Monoclinic Pb2Zn2STe3 from first principles

This crystal was built from Pb2Cd2STe3 (C2/m; itself made from CdTe by substitution) by replacing Cd by Zn.

Method
VASP relaxed the cell in r2SCAN, with PBE PAW potentials (S, Zn, Te, Pb_d), a 500 eV cutoff, Gaussian smearing of 0.1 eV. A copy was also relaxed with PBEsol (GPAW) and the machine-learned potential MACE-MPA-0.

Computing times, on virtual CPUs of a shared AMD EPYC server
Method | k-points | One run
r2SCAN (VASP) | 9×9×5 | not given
PBEsol (GPAW) | 9×9×5 | 6 min on 8 CPUs
MACE-MPA-0 | n/a | under 1 s on 1 CPU
One run is the wall time to compute the 8-atom cell from scratch, at fixed geometry with those k-points, plus any analysis of its bands, orbitals and charges, which differs between methods.

An atom moved by 0.9 Å as the cell relaxed, so its bonds may not be those that it was built with. The cell's proportions changed by 43% as it relaxed. A machine-learned potential finds that this structure, once disturbed, distorts and gains at least 47 meV per atom. The formation energy's elemental references include the S8 molecule.

Structure
The crystal is monoclinic (C2/m). Its primitive cell in extended XYZ format, in Å:
8
Lattice="9.3043 -2.1364 -0.4314 9.3043 2.1364 -0.4314 -2.1701 0 6.3854" pbc="T T T"
S 8.219 0 2.761
Zn 16.219 0 2.948
Zn 0.22 0 2.575
Te 0 0 0
Te 14.255 0 1.328
Te 2.184 0 4.194
Pb 6.647 0 0.263
Pb 9.792 0 5.259

Zn has 2 S at 2.58 and 2 Te at 2.55 to 2.58 Å.

Stability
At 0 K, MACE-MPA-0 finds it unstable, with imaginary vibration at the zone centre (down to 63i cm⁻¹).

Properties
Formation energy (eV/atom): r2SCAN gives −0.399, PBEsol gives −0.260, MACE-MPA-0 gives −0.328
Volume per atom (Å³): r2SCAN gives 31.23, PBEsol gives 29.03, MACE-MPA-0 gives 32.02
Bulk modulus (GPa): MACE-MPA-0 gives 16

It has no band gap in r2SCAN.